MgBe3S3Se (Pmm2)

MgBe3S3Se was built from CdZn3S3Se (Pmm2; itself made from ZnS by substitution) by replacing Zn by Be, then replacing Cd by Mg.

Method
We optimised the atoms and lattice with plane-wave r2SCAN in VASP, keeping the symmetry. For comparison we relaxed it with the hybrid HSE06 (VASP), PBEsol (VASP) and the machine-learned potential PET-OMat-S.

Computing times, on virtual CPUs of a shared AMD EPYC server
Method | k-points | One run
r2SCAN (VASP) | 7×7×3 | not given
PBEsol (VASP) | 7×7×3 | not given
TASK (GPAW) | 7×7×3 | 2.6 min on 2 CPUs
mBEEF (VASP) | 7×7×3 | not given
B3PW91 (VASP) | 4×4×2 | not given
HSE06 (VASP) | 4×4×2 | not given
PET-OMat-S | n/a | under 1 s on 1 CPU
One run is the wall time to compute the 8-atom cell from scratch, at fixed geometry with those k-points, plus any analysis of its bands, orbitals and charges, which differs between methods. Semilocal runs correct the energies, forces and stresses of HSE06 (VASP) for a coarse k-mesh, and a single run's time leaves them out.

The formation energy's elemental references include the S8 molecule. The HSE06 k-mesh is coarse, which can put its gap about 0.05 eV off.

Properties
Property | r2SCAN | HSE06 | PBEsol | PET-OMat-S
Band gap (eV) | 3.26 | 3.71 | 2.59 | n/a
Formation energy (eV/atom) | −1.208 | −1.156 | −1.052 | −1.045
Volume per atom (Å³) | 17.01 | 16.83 | 16.74 | 17.14
Bulk modulus (GPa) | 82 | n/a | 81 | 76
Harmonic-mean hole mass (m_e) | 0.63 | n/a | 0.59 | n/a
Shear modulus (GPa) | 45 | n/a | 41 | 43
Debye temperature from elasticity (K) | 520 | n/a | 495 | 509
Highest TO phonon at Γ (cm⁻¹) | n/a | n/a | 617 | 609

In r2SCAN the gap is nearly direct; the valence edge is mainly Se p and S p.

Stability
At 0 K, PBEsol finds no imaginary vibration at the zone centre.

Structure
The crystal is orthorhombic (Pmm2). Its primitive cell in extended XYZ format, in Å:
8
Lattice="3.6039 0 0 0 3.6052 0 0 0 10.4707" pbc="T T T"
S 0 1.803 6.507
S 1.802 0 8.851
S 0 1.803 1.555
Be 1.802 1.803 2.719
Be 0 0 5.336
Be 1.802 1.803 7.685
Se 1.802 0 4.029
Mg 0 0 10.437

Mg has 4 S at 2.40 Å.